Relaxed structures: GeO2

In GeO2, one O atom in 16 was replaced by N, P or Cl. All runs used one cell of 24 atoms, in which the atoms and the lattice relaxed.

N substituting for O in GeO2 (P42/mnm), 1 in 16, spin-polarized, relaxed in PBEsol (VASP):
{"group": "Imm2", "cell": {"a": 6.28, "b": 11.584, "c": 6.275}, "sites": [["Ge", "2a", 0, 0, 0.9972], ["Ge", "2b", 0, 0.5, 0.0013], ["Ge", "4d", 0, 0.1259, 0.5008], ["Ge", "4d", 0, 0.25, 0.0008], ["Ge", "4d", 0, 0.375, 0.4996], ["N", "2a", 0, 0, 0.3038], ["O", "2a", 0, 0, 0.6977], ["O", "2b", 0, 0.5, 0.3068], ["O", "2b", 0, 0.5, 0.6937], ["O", "4d", 0, 0.2501, 0.6938], ["O", "4d", 0, 0.2515, 0.3061], ["O", "8e", 0.1932, 0.3754, 0], ["O", "8e", 0.1945, 0.126, 0.9994]]}

P substituting for O in GeO2 (P42/mnm), 1 in 16, spin-polarized, relaxed in PBEsol (VASP):
{"group": "Imm2", "cell": {"a": 6.339, "b": 11.755, "c": 6.547}, "sites": [["Ge", "2a", 0, 0, 0.9573], ["Ge", "2b", 0, 0.5, 0.0093], ["Ge", "4d", 0, 0.138, 0.5135], ["Ge", "4d", 0, 0.2507, 0.0134], ["Ge", "4d", 0, 0.3769, 0.4988], ["O", "2a", 0, 0, 0.6893], ["O", "2b", 0, 0.5, 0.3122], ["O", "2b", 0, 0.5, 0.6921], ["O", "4d", 0, 0.2552, 0.3106], ["O", "4d", 0, 0.2562, 0.694], ["O", "8e", 0.1889, 0.374, 0.0103], ["O", "8e", 0.194, 0.1296, 0.9872], ["P", "2a", 0, 0, 0.2892]]}

Cl substituting for O in GeO2 (P42/mnm), 1 in 16, relaxed in PBEsol (VASP):
{"group": "Imm2", "cell": {"a": 6.288, "b": 11.82, "c": 6.605}, "sites": [["Cl", "2a", 0, 0, 0.7119], ["Ge", "2a", 0, 0, 0.0546], ["Ge", "2b", 0, 0.5, 0.9927], ["Ge", "4d", 0, 0.1425, 0.4764], ["Ge", "4d", 0, 0.2497, 0.9875], ["Ge", "4d", 0, 0.3793, 0.5011], ["O", "2a", 0, 0, 0.3251], ["O", "2b", 0, 0.5, 0.308], ["O", "2b", 0, 0.5, 0.6909], ["O", "4d", 0, 0.2514, 0.6863], ["O", "4d", 0, 0.2611, 0.3001], ["O", "8e", 0.192, 0.125, 0.0161], ["O", "8e", 0.1949, 0.3722, 0.9875]]}
